GaBAl2N4 (P3m1)

GaBAl2N4 was modelled from GaAlN2 (P3m1; itself made from GaN by substitution) by making a 2 + 2 superlattice of Ga and In (0001) planes, then replacing In by B.

Quantum ESPRESSO relaxed the cell in PBEsol, with GBRV 1.5 ultrasoft PBEsol pseudopotentials, cutoffs of 50 Ry for the orbitals and 400 Ry for the density, and Gaussian smearing of 0.02 eV. That geometry also served for the hybrid PBE0@PBE (GPAW). A copy was also relaxed with the machine-learned potential SevenNet-0.

Computing times, on virtual CPUs of a shared server
Method | k-points | One run
PBEsol (Quantum ESPRESSO) | 10×10×2 | 3.9 min on 8 CPUs
PBE0@PBE (GPAW) | 6×6×1 | not given
SevenNet-0 | n/a | under 1 s on 1 CPU
One run is the wall time to compute the 16-atom cell from scratch, at fixed geometry with those k-points, plus any analysis of its bands, orbitals and charges, which differs between methods.

A machine-learned potential finds that this structure, once disturbed, distorts and gains at least 138 meV per atom.

Method | Band gap (eV) | Formation energy (eV/atom) | Volume per atom (Å³)
PBEsol | 3.23 | −0.981 | 9.61
PBE0@PBE | 5.35 | n/a | n/a
SevenNet-0 | n/a | −0.917 | 9.79

In PBEsol the gap is direct; the valence edge is mainly N p.

At 0 K, SevenNet-0 finds it unstable against strain.

The crystal is trigonal (P3m1). Its primitive cell in fractional coordinates:
a, b, c = 3.015, 3.015, 19.543 Å; α, β, γ = 90°, 90°, 120°
N 0 0 0.029
N 0 0 0.2623
N 0 0 0.5304
N 0 0 0.7971
N 0.6667 0.3333 0.1586
N 0.6667 0.3333 0.3931
N 0.6667 0.3333 0.6598
N 0.6667 0.3333 0.9252
Al 0 0 0.1263
Al 0 0 0.3596
Al 0 0 0.6264
Al 0 0 0.893
B 0.6667 0.3333 0.0025
B 0.6667 0.3333 0.2358
Ga 0.6667 0.3333 0.4921
Ga 0.6667 0.3333 0.7588